Crystal record: Sn3Ge2S2Se8 (Cm)

The starting structure is that of SnSe2 (P-3m1), with 2/5 of the Sn replaced by Ge and 1/5 of the Se replaced by S in one ordered arrangement.

Method
HSE06+D3: hybrid DFT (VASP), gave the structure
r2SCAN+D3(BJ): meta-GGA DFT (our DFT code), relaxed for itself
r2SCAN+rVV10: meta-GGA DFT (our DFT code), at the HSE06+D3 geometry

Computing times, on virtual CPUs of a shared AMD EPYC server
Method | k-points | One run
HSE06+D3 (VASP) | 3×3×1 | not given
r2SCAN+D3(BJ) (our DFT code) | 7×7×2 | 2.9 min on 2 CPUs
r2SCAN+rVV10 (our DFT code) | 7×7×2 | 2.2 min on 8 CPUs
sX-LDA (VASP) | 4×4×1 | not given
One run is the wall time to compute the 15-atom cell from scratch, at fixed geometry with those k-points, plus any analysis of its bands, orbitals and charges, which differs between methods. Semilocal runs correct the energies, forces and stresses of HSE06+D3 (VASP) for a coarse k-mesh, and a single run's time leaves them out.

The formation energy's elemental references include the S8 molecule. HSE06+D3 (VASP): In tests on layered crystals, this functional mostly had a layer's own lattice within 1%, but put the layers 2 to 3% too far apart. The HSE06+D3 k-mesh is coarse, which can put its gap about 0.1 eV off.

Structure
The crystal is monoclinic, Cm (No. 8), with a = 14.213 Å, b = 3.689 Å, c = 14.158 Å, β = 91.3°. Its sites are S 2a (0.1740, 0, 0.4212), 2a (0.9835, 0, 0.8167); Ge 2a (0.3983, 0, 0.1977), 2a (0.5998, 0, 0.8021); Se 2a (0.7717, 0, 0.2109), 2a (0.0233, 0, 0.1847), 2a (0.4316, 0, 0.3743), 2a (0.5658, 0, 0.6247), 2a (0.8340, 0, 0.5849), 2a (0.2254, 0, 0.7891), 2a (0.3649, 0, 0.0188), 2a (0.6318, 0, 0.9779); Sn 2a (0.9981, 0, 0.9967), 2a (0.7979, 0, 0.3982), 2a (0.1999, 0, 0.6021).

Properties
Method | Band gap (eV) | Formation energy (eV/atom) | Volume per atom (Å³) | Harmonic-mean electron mass (m_e)
HSE06+D3 | 1.01 | n/a | 24.74 | n/a
r2SCAN+D3(BJ) | 0.46 | −0.342 | 24.39 | 0.317
r2SCAN+rVV10 | 0.51 | n/a | n/a | n/a

In HSE06+D3 the conduction edge is mainly Se p and Ge s. rVV10 in our DFT code disagrees on the band gap, giving 0.00 eV. Local-orbital LDA in the program CP2K disagrees on the band gap, giving 0.20 eV.